Tetragonal Li8Ga from first principles

This crystal was built from Cu8Si (I4/mmm) by replacing Cu by Li, then replacing Si by Ge, then replacing Ge by Ga.

Method
GPAW relaxed the cell in PBEsol, with GPAW's PBE PAW data sets, plane waves to 550 eV, Gaussian smearing of 0.1 eV. That geometry also served for the hybrid HSE06 (VASP). A copy was also relaxed with the machine-learned potential PET-OMat-S and r2SCAN (GPAW).

Computing times, on virtual CPUs of a shared Intel Xeon server
Method | k-points | One run
PBEsol (GPAW) | 8×8×8 | 67 s on 2 CPUs
r2SCAN (GPAW) | 8×8×8 | 2.8 min on 4 CPUs
mBEEF (VASP) | 8×8×8 | not given
HSE06 (VASP) | 8×8×8 | not given
PET-OMat-S | n/a | under 1 s on 1 CPU
One run is the wall time to compute the 9-atom cell from scratch, at fixed geometry with those k-points, plus any analysis of its bands, orbitals and charges, which differs between methods. HSE06 (VASP) takes its exact exchange from every second k-point along each axis.

PBEsol: This metal's shear constants change too much with the k-mesh or smearing to give. HSE06 tends to make a metal's bands too wide and its moments too large, so a GGA is often nearer to measurement. The density of states is a broadened average over interpolated bands, and can be 20% or more from the value at the Fermi level itself.

Properties
Property | PBEsol | HSE06 | PET-OMat-S | r2SCAN
Formation energy (eV/atom) | −0.087 | n/a | −0.098 | −0.088
Volume per atom (Å³) | 18.18 | n/a | 18.01 | 18.66
Bulk modulus (GPa) | n/a | n/a | 18 | n/a
Density of states at E_F (states/eV per atom) | 0.40 | 0.32 | n/a | 0.37
Highest phonon at Γ (cm⁻¹) | n/a | n/a | 352 | 345

It has no band gap in PBEsol. It has none in HSE06 either. With 11×11×11 k-points in place of 8×8×8, PBEsol gives a density of states at E_F of 0.44 states/eV per atom.

Stability
At 0 K, PET-OMat-S finds it unstable, with imaginary vibration in a supercell of 72 atoms (down to 44i cm⁻¹).

Structure
The crystal is tetragonal (I4/mmm). Its primitive cell in extended XYZ format, in Å:
9
Lattice="-4.4686 4.4686 2.0482 4.4686 -4.4686 2.0482 4.4686 4.4686 -2.0482" pbc="T T T"
Ga 0 0 0
Li 3.061 3.061 0
Li 1.408 1.408 2.048
Li 1.408 -1.408 2.048
Li -1.408 1.408 2.048
Li 2.891 0 0
Li 6.046 0 0
Li 0 2.891 0
Li 0 6.046 0